Relaxed structures: VFe2Ga

In VFe2Ga, every V atom was replaced by Ti or Nb. Each began in the structure of VFe2Ga, and the atoms and the lattice relaxed within its symmetry.

VFe2Ga (Fm-3m), relaxed in SCAN (VASP):
{"group": "Fm-3m", "cell": {"a": 5.645}, "sites": [["Fe", "8c", 0.25, 0.25, 0.25], ["Ga", "4a", 0, 0, 0], ["V", "4b", 0, 0, 0.5]]}

TiFe2Ga (Fm-3m), spin-polarized, relaxed in PBEsol (VASP):
{"group": "Fm-3m", "cell": {"a": 5.751}, "sites": [["Fe", "8c", 0.25, 0.25, 0.25], ["Ga", "4a", 0, 0, 0], ["Ti", "4b", 0, 0, 0.5]]}

TiFe2Ga (Fm-3m), spin-polarized, relaxed in LDA (GPAW):
{"group": "Fm-3m", "cell": {"a": 5.703}, "sites": [["Fe", "8c", 0.25, 0.25, 0.25], ["Ga", "4a", 0, 0, 0], ["Ti", "4b", 0, 0, 0.5]]}

NbFe2Ga (Fm-3m), relaxed in PBEsol (VASP):
{"group": "Fm-3m", "cell": {"a": 5.842}, "sites": [["Fe", "8c", 0.25, 0.25, 0.25], ["Ga", "4a", 0, 0, 0], ["Nb", "4b", 0, 0, 0.5]]}

NbFe2Ga (Fm-3m), relaxed in SCAN (VASP):
{"group": "Fm-3m", "cell": {"a": 5.876}, "sites": [["Fe", "8c", 0.25, 0.25, 0.25], ["Ga", "4a", 0, 0, 0], ["Nb", "4b", 0, 0, 0.5]]}

NbFe2Ga (Fm-3m), held on the lattice of VFe2Ga, spin-polarized, relaxed in PBEsol (VASP):
{"group": "Fm-3m", "cell": {"a": 5.645}, "sites": [["Fe", "8c", 0.25, 0.25, 0.25], ["Ga", "4a", 0, 0, 0], ["Nb", "4b", 0, 0, 0.5]]}

NbFe2Ga (Fm-3m), held on the lattice of VFe2Ga, spin-polarized, relaxed in LDA (GPAW):
{"group": "Fm-3m", "cell": {"a": 5.604}, "sites": [["Fe", "8c", 0.25, 0.25, 0.25], ["Ga", "4a", 0, 0, 0], ["Nb", "4b", 0, 0, 0.5]]}
